Crystal record: MgMnF4 (Cmmm)

The starting structure is that of MgF2 (P4_2/mnm), with half of the Mg replaced by Mn in one ordered arrangement.

GPAW relaxed the cell in PBE, with GPAW's PBE PAW data sets, plane waves to 600 eV, Gaussian smearing of 0.02 eV. That geometry also served for the hybrid HSE06 (VASP) and BLYP+U (VASP; U = 4 eV on Mn d).

Computing times, on virtual CPUs of a shared server
Method | k-points | One run
PBE (GPAW) | 6×6×9 | 4.8 min on 2 CPUs
BLYP+U (VASP) | 6×6×9 | not given
LAK (VASP) | 6×6×9 | not given
HSE06 (VASP) | 3×3×5 | not given
One run is the wall time to compute the 6-atom cell from scratch, at fixed geometry with those k-points, plus any analysis of its bands, orbitals and charges, which differs between methods.

The formation energy's elemental references include antiferromagnetic fcc Mn. Bulk MgMnF4 was computed with parallel spins. At its relaxed geometry under PBE, one antiparallel start ends within 15 meV per magnetic atom, so the true order is left open.

The crystal is orthorhombic (Cmmm). Its primitive cell in POSCAR format:
MgMnF4
1.0
3.4343 3.4243 0
-3.4343 3.4243 0
0 0 3.2049
F Mg Mn
4 1 1
Direct
0.7068 0.7068 0
0.8129 0.1871 0.5
0.2932 0.2932 0
0.1871 0.8129 0.5
0 0 0
0.5 0.5 0.5

Mg has 6 F at 2.01 to 2.05 Å; Mn has 6 F at 2.14 to 2.15 Å.

Band gap (eV): PBE gives 2.26, HSE06 gives 5.15, BLYP+U gives 4.00
Formation energy (eV/atom): PBE gives −2.886
Spin moment per atom (μB): PBE gives 0.83, HSE06 gives 0.83, BLYP+U gives 0.83
Volume per atom (Å³): PBE gives 12.56
Bulk modulus (GPa): PBE gives 90
Harmonic-mean electron mass (m_e): PBE gives 0.518, BLYP+U gives 0.527

In PBE the valence edge is mainly Mn d; the conduction edge is mainly Mn s and F s.

At 0 K, PBE finds no imaginary vibration at the zone centre.